Relaxed structures: LuCuNI

In LuCuNI, every I atom was replaced by Cl or Br. Each began in the structure of LuCuNI, and the atoms and the lattice relaxed within its symmetry.

LuCuNBr (P3m1), held on the lattice of LuCuNI, relaxed in PBEsol (VASP) (doubtful):
{"group": "P3m1", "cell": {"a": 3.717, "c": 6.466}, "sites": [["Br", "1b", "1/3", "2/3", 0.2457], ["Cu", "1a", 0, 0, 0.5135], ["Lu", "1c", "2/3", "1/3", 0.8833], ["N", "1a", 0, 0, 0.8003]]}
